Relaxed structures: Cd2PCl

In strained Cd2PCl, one Cl atom in 7 was replaced by S or Se. All runs used one cell of 28 atoms, in which the atoms and the lattice normal to the strained plane relaxed.

Cd2PCl (R3m), under +2.4% of biaxial strain in the (0001) plane (on the ordered crystal's own axes), relaxed in PBEsol (VASP):
{"group": "R3m", "cell": {"a": 4.392, "c": 20.092}, "sites": [["Cd", "3a", 0, 0, 0.0134], ["Cd", "3a", 0, 0, 0.4768], ["Cl", "3a", 0, 0, 0.625], ["P", "3a", 0, 0, 0.1348]]}

S substituting for Cl in Cd2PCl (R3m), under +2.4% of biaxial strain in the (0001) plane (on the ordered crystal's own axes), 1 in 7, relaxed in PBEsol (VASP) (doubtful):
{"group": "R3", "cell": {"a": 11.621, "c": 20.127}, "sites": [["Cd", "3a", 0, 0, 0.1537], ["Cd", "3a", 0, 0, 0.6237], ["Cd", "9b", 0.0317, 0.1976, 0.8244], ["Cd", "9b", 0.0493, 0.2381, 0.2862], ["Cd", "9b", 0.1418, 0.7128, 0.6239], ["Cd", "9b", 0.15, 0.7213, 0.155], ["Cl", "9b", 0.052, 0.2338, 0.4353], ["Cl", "9b", 0.1372, 0.6989, 0.7678], ["P", "3a", 0, 0, 0.2756], ["P", "9b", 0.0468, 0.2399, 0.9438], ["P", "9b", 0.1425, 0.7137, 0.2765], ["S", "3a", 0, 0, 0.7584]]}

Se substituting for Cl in Cd2PCl (R3m), under +2.4% of biaxial strain in the (0001) plane (on the ordered crystal's own axes), 1 in 7, relaxed in PBEsol (VASP) (doubtful):
{"group": "R3", "cell": {"a": 11.621, "c": 20.301}, "sites": [["Cd", "3a", 0, 0, 0.1546], ["Cd", "3a", 0, 0, 0.6185], ["Cd", "9b", 0.0336, 0.2043, 0.8262], ["Cd", "9b", 0.0499, 0.2383, 0.2866], ["Cd", "9b", 0.1425, 0.7131, 0.6238], ["Cd", "9b", 0.1478, 0.7209, 0.1544], ["Cl", "9b", 0.0508, 0.2333, 0.4357], ["Cl", "9b", 0.1394, 0.7011, 0.7681], ["P", "3a", 0, 0, 0.2756], ["P", "9b", 0.0472, 0.2406, 0.9452], ["P", "9b", 0.1417, 0.7133, 0.275], ["Se", "3a", 0, 0, 0.7564]]}
